Relaxed structures: GaN

Biaxial strain was applied to GaN in the (11-20) plane. Positive strain is tensile. The atoms and the rest of the lattice relaxed, so that the only stress is the imposed one.

GaN (P63mc), +0.8% biaxial strain in the (11-20) plane, relaxed in PBEsol:
{"group": "Cmc2_1", "cell": {"a": 3.167, "b": 5.556, "c": 5.227}, "sites": [["Ga", "4a", 0, 0.3337, 0.4978], ["N", "4a", 0, 0.3346, 0.1222]]}

GaN (P63mc), +1.6% biaxial strain in the (11-20) plane, relaxed in PBEsol:
{"group": "Cmc2_1", "cell": {"a": 3.153, "b": 5.601, "c": 5.268}, "sites": [["Ga", "4a", 0, 0.334, 0.4974], ["N", "4a", 0, 0.3357, 0.1226]]}

GaN (P63mc), +2.4% biaxial strain in the (11-20) plane, other dimensions held, relaxed in PBEsol:
{"group": "Cmc2_1", "cell": {"a": 3.183, "b": 5.645, "c": 5.31}, "sites": [["Ga", "4a", 0, 0.3339, 0.4976], ["N", "4a", 0, 0.3354, 0.1224]]}
